Relaxed structures: SnS2

Superlattices of SnS2 and ZrS2 were built with (0001) interfaces. Each has n planes of Sn and then n of Zr, and n was varied. Each stands free: its atoms and lattice relaxed, so the two kinds of layer share one in-plane lattice. The two pure crystals are given unstrained, in the same structure.

SnS2 (P63mc), relaxed in vdW-DF-C09 (SIESTA):
{"group": "P6_3mc", "cell": {"a": 3.695, "c": 11.311}, "sites": [["S", "2a", 0, 0, 0.1329], ["S", "2b", "1/3", "2/3", 0.3674], ["Sn", "2b", "1/3", "2/3", 0.9997]]}

ZrSnS4 (P3m1), 1 + 1 superlattice, relaxed in r2SCAN+D3(BJ) (VASP) (doubtful: two programs disagree under rev-vdW-DF2):
{"group": "P3m1", "cell": {"a": 3.665, "c": 11.846}, "sites": [["S", "1a", 0, 0, 0.1202], ["S", "1a", 0, 0, 0.6248], ["S", "1b", "1/3", "2/3", 0.3785], ["S", "1c", "2/3", "1/3", 0.8766], ["Sn", "1c", "2/3", "1/3", 0.5016], ["Zr", "1b", "1/3", "2/3", 0.9983]]}

ZrSnS4 (P3m1), 1 + 1 superlattice, relaxed in rev-vdW-DF2 (VASP) (doubtful: two programs disagree under rev-vdW-DF2):
{"group": "P3m1", "cell": {"a": 3.67, "c": 11.785}, "sites": [["S", "1a", 0, 0, 0.1216], ["S", "1a", 0, 0, 0.6281], ["S", "1b", "1/3", "2/3", 0.3754], ["S", "1c", "2/3", "1/3", 0.8751], ["Sn", "1c", "2/3", "1/3", 0.5016], ["Zr", "1b", "1/3", "2/3", 0.9982]]}

ZrSnS4 (P3m1), 1 + 1 superlattice, relaxed in LDA (GPAW):
{"group": "P3m1", "cell": {"a": 3.608, "c": 11.442}, "sites": [["S", "1a", 0, 0, 0.1235], ["S", "1a", 0, 0, 0.6309], ["S", "1b", "1/3", "2/3", 0.3738], ["S", "1c", "2/3", "1/3", 0.872], ["Sn", "1c", "2/3", "1/3", 0.5022], ["Zr", "1b", "1/3", "2/3", 0.9976]]}

ZrSnS4 (P3m1), 1 + 1 superlattice, relaxed in r2SCAN+rVV10 (VASP):
{"group": "P3m1", "cell": {"a": 3.666, "c": 11.884}, "sites": [["S", "1a", 0, 0, 0.1202], ["S", "1a", 0, 0, 0.6246], ["S", "1b", "1/3", "2/3", 0.3787], ["S", "1c", "2/3", "1/3", 0.8767], ["Sn", "1c", "2/3", "1/3", 0.5016], ["Zr", "1b", "1/3", "2/3", 0.9983]]}

ZrSnS4 (P3m1), 1 + 1 superlattice, relaxed in vdW-DF-C09 (SIESTA):
{"group": "P3m1", "cell": {"a": 3.654, "c": 11.447}, "sites": [["S", "1a", 0, 0, 0.1254], ["S", "1a", 0, 0, 0.6338], ["S", "1b", "1/3", "2/3", 0.3695], ["S", "1c", "2/3", "1/3", 0.8716], ["Sn", "1c", "2/3", "1/3", 0.5014], ["Zr", "1b", "1/3", "2/3", 0.9984]]}

ZrSnS4 (P3m1), 2 + 2 superlattice, relaxed in r2SCAN+D3(BJ) (VASP):
{"group": "P3m1", "cell": {"a": 3.665, "c": 23.691}, "sites": [["S", "1a", 0, 0, 0.062], ["S", "1a", 0, 0, 0.3128], ["S", "1a", 0, 0, 0.5606], ["S", "1a", 0, 0, 0.8097], ["S", "1b", "1/3", "2/3", 0.1896], ["S", "1b", "1/3", "2/3", 0.6879], ["S", "1c", "2/3", "1/3", 0.4388], ["S", "1c", "2/3", "1/3", 0.9388], ["Sn", "1b", "1/3", "2/3", 0.0004], ["Sn", "1c", "2/3", "1/3", 0.2512], ["Zr", "1b", "1/3", "2/3", 0.4996], ["Zr", "1c", "2/3", "1/3", 0.7487]]}

ZrSnS4 (P3m1), 2 + 2 superlattice, relaxed in rev-vdW-DF2 (VASP):
{"group": "P3m1", "cell": {"a": 3.671, "c": 23.554}, "sites": [["S", "1a", 0, 0, 0.0638], ["S", "1a", 0, 0, 0.3143], ["S", "1a", 0, 0, 0.5613], ["S", "1a", 0, 0, 0.8104], ["S", "1b", "1/3", "2/3", 0.1879], ["S", "1b", "1/3", "2/3", 0.6871], ["S", "1c", "2/3", "1/3", 0.438], ["S", "1c", "2/3", "1/3", 0.9374], ["Sn", "1b", "1/3", "2/3", 0.0005], ["Sn", "1c", "2/3", "1/3", 0.251], ["Zr", "1b", "1/3", "2/3", 0.4996], ["Zr", "1c", "2/3", "1/3", 0.7487]]}

ZrSnS4 (P3m1), 2 + 2 superlattice, relaxed in vdW-DF-C09 (SIESTA):
{"group": "P3m1", "cell": {"a": 3.655, "c": 22.871}, "sites": [["S", "1a", 0, 0, 0.0674], ["S", "1a", 0, 0, 0.3167], ["S", "1a", 0, 0, 0.5627], ["S", "1a", 0, 0, 0.8127], ["S", "1b", "1/3", "2/3", 0.1843], ["S", "1b", "1/3", "2/3", 0.6858], ["S", "1c", "2/3", "1/3", 0.4357], ["S", "1c", "2/3", "1/3", 0.935], ["Sn", "1b", "1/3", "2/3", 0.001], ["Sn", "1c", "2/3", "1/3", 0.2504], ["Zr", "1b", "1/3", "2/3", 0.4992], ["Zr", "1c", "2/3", "1/3", 0.7492]]}

ZrS2 (P63mc), relaxed in vdW-DF-C09 (SIESTA):
{"group": "P6_3mc", "cell": {"a": 3.623, "c": 11.499}, "sites": [["S", "2a", 0, 0, 0.1276], ["S", "2b", "1/3", "2/3", 0.3725], ["Zr", "2b", "1/3", "2/3", 0.9999]]}
